Relaxed structures: FeNi2B3

Shear strain was applied to FeNi2B3 between [100] and [010]. The strain is the decrease of the right angle between them, in hundredths of a radian. Indices refer to the conventional cell of the ordered crystal (C2/m). Only the atoms relaxed in the strained cells.

FeNi2B3 (C2/m), +0.75% shear strain between [100] and [010], spin-polarized, relaxed in PBE (VASP):
{"group": "P-1", "cell": {"a": 2.891, "b": 3.941, "c": 9.043, "alpha": 90.01, "beta": 90.0, "gamma": 111.08}, "sites": [["B", "2i", 0.4281, 0.855, 0.5805], ["B", "2i", 0.4331, 0.8651, 0.2516], ["B", "2i", 0.434, 0.866, 0.9177], ["Fe", "2i", 0.1399, 0.2802, 0.5864], ["Ni", "2i", 0.1448, 0.2897, 0.2483], ["Ni", "2i", 0.148, 0.2952, 0.9154]]}

FeNi2B3 (C2/m), +1.5% shear strain between [100] and [010], spin-polarized, relaxed in PBE (VASP):
{"group": "P-1", "cell": {"a": 2.891, "b": 3.931, "c": 9.043, "alpha": 90.01, "beta": 90.0, "gamma": 110.71}, "sites": [["B", "2i", 0.4286, 0.855, 0.5805], ["B", "2i", 0.4337, 0.8651, 0.2516], ["B", "2i", 0.435, 0.866, 0.9177], ["Fe", "2i", 0.1397, 0.2802, 0.5864], ["Ni", "2i", 0.1448, 0.2897, 0.2483], ["Ni", "2i", 0.1484, 0.2952, 0.9154]]}

FeNi2B3 (C2/m), +2.25% shear strain between [100] and [010], spin-polarized, relaxed in PBE (VASP):
{"group": "P-1", "cell": {"a": 2.891, "b": 3.921, "c": 9.043, "alpha": 90.01, "beta": 90.0, "gamma": 110.34}, "sites": [["B", "2i", 0.4291, 0.855, 0.5805], ["B", "2i", 0.4342, 0.865, 0.2516], ["B", "2i", 0.4359, 0.866, 0.9177], ["Fe", "2i", 0.1395, 0.2802, 0.5864], ["Ni", "2i", 0.1447, 0.2896, 0.2483], ["Ni", "2i", 0.1487, 0.2953, 0.9154]]}
